Tetragonal SrCaScVO6 from first principles

SrCaScVO6 was modelled from Sr2ScVO6 (I4/m; itself made from SrTiO3 by substitution) by replacing 50% of the Sr by Ca in an ordered pattern.

How was it computed?
We optimised the atoms and lattice with plane-wave PBE in our DFT code, keeping the symmetry. We then ran the hybrid HSE06 (our DFT code) and LAK (VASP) on the result. For comparison we relaxed it with the machine-learned potential CHGNet 0.3.0.

Computing times, on virtual CPUs of a shared Intel Xeon (Granite Rapids) server
Method | k-points | One run
PBE (our DFT code) | 7×7×7 | 40 s on 1 CPU
LAK (VASP) | 7×7×7 | not given
HSE06 (our DFT code) | 4×4×4 | 95 s on 2 CPUs
CHGNet 0.3.0 | n/a | under 1 s on 1 CPU
One run is the wall time to compute the 10-atom cell from scratch, at fixed geometry with those k-points, plus any analysis of its bands, orbitals and charges, which differs between methods.

What does the calculation predict?
Band gap (eV): PBE gives 1.54, HSE06 gives 2.85, LAK gives 1.91
Formation energy (eV/atom): PBE gives −2.937
Volume per atom (Å³): PBE gives 12.07, CHGNet 0.3.0 gives 12.22

In PBE the gap is nearly direct.

What is known of its stability?
At 0 K, PBE finds it unstable, with imaginary vibration at the zone centre (down to 92i cm⁻¹).

Where are the atoms?
data_SrCaScVO6
_symmetry_space_group_name_H-M 'I-4'
_symmetry_Int_Tables_number 82
_cell_length_a 5.505
_cell_length_b 5.505
_cell_length_c 7.965
_cell_angle_alpha 90
_cell_angle_beta 90
_cell_angle_gamma 90
loop_
_atom_site_label
_atom_site_fract_x
_atom_site_fract_y
_atom_site_fract_z
O1 0.1844 0.7111 0.0109
O2 0 0 0.2386
Sc1 0 0 0.5
V1 0 0 0
Ca1 0 0.5 0.25
Sr1 0.5 0 0.25

Ca has 8 O at 2.45 to 2.75 Å.